Relaxed structures: ZnAs

Hydrostatic pressure was applied to ZnAs. The atoms and the lattice relaxed at each pressure.

ZnAs (Pbca), relaxed in r2SCAN:
{"group": "Pbca", "cell": {"a": 5.674, "b": 7.244, "c": 7.559}, "sites": [["As", "8c", 0.1368, 0.574, 0.8991], ["Zn", "8c", 0.0362, 0.1151, 0.1334]]}

ZnAs (Pbca), relaxed in PBEsol:
{"group": "Pbca", "cell": {"a": 5.623, "b": 7.21, "c": 7.5}, "sites": [["As", "8c", 0.1379, 0.5753, 0.8978], ["Zn", "8c", 0.0396, 0.1157, 0.1336]]}

ZnAs (Pbca), at 4 GPa, relaxed in r2SCAN:
{"group": "Pbca", "cell": {"a": 5.576, "b": 7.142, "c": 7.428}, "sites": [["As", "8c", 0.1383, 0.5751, 0.8986], ["Zn", "8c", 0.038, 0.1157, 0.1339]]}

ZnAs (Pbca), at 4 GPa, relaxed in PBEsol:
{"group": "Pbca", "cell": {"a": 5.525, "b": 7.111, "c": 7.371}, "sites": [["As", "8c", 0.1396, 0.5762, 0.8972], ["Zn", "8c", 0.0412, 0.1166, 0.1342]]}

ZnAs (Pbca), at 8 GPa, relaxed in r2SCAN:
{"group": "Pbca", "cell": {"a": 5.498, "b": 7.059, "c": 7.321}, "sites": [["As", "8c", 0.1396, 0.5759, 0.8982], ["Zn", "8c", 0.0392, 0.1163, 0.1344]]}

ZnAs (Pbca), at 8 GPa, relaxed in PBEsol:
{"group": "Pbca", "cell": {"a": 5.446, "b": 7.032, "c": 7.266}, "sites": [["As", "8c", 0.1409, 0.5769, 0.8967], ["Zn", "8c", 0.0422, 0.1174, 0.1348]]}

ZnAs (Pbca), at 12 GPa, relaxed in r2SCAN:
{"group": "Pbca", "cell": {"a": 5.431, "b": 6.99, "c": 7.23}, "sites": [["As", "8c", 0.1406, 0.5765, 0.8978], ["Zn", "8c", 0.04, 0.1168, 0.1349]]}

ZnAs (Pbca), at 12 GPa, relaxed in PBEsol:
{"group": "Pbca", "cell": {"a": 5.38, "b": 6.966, "c": 7.177}, "sites": [["As", "8c", 0.142, 0.5775, 0.8963], ["Zn", "8c", 0.0429, 0.118, 0.1354]]}

ZnAs (Pbca), at 16 GPa, relaxed in r2SCAN:
{"group": "Pbca", "cell": {"a": 5.372, "b": 6.931, "c": 7.152}, "sites": [["As", "8c", 0.1416, 0.5771, 0.8976], ["Zn", "8c", 0.0406, 0.1172, 0.1354]]}

ZnAs (Pbca), at 16 GPa, relaxed in PBEsol:
{"group": "Pbca", "cell": {"a": 5.321, "b": 6.91, "c": 7.099}, "sites": [["As", "8c", 0.143, 0.578, 0.896], ["Zn", "8c", 0.0434, 0.1186, 0.136]]}
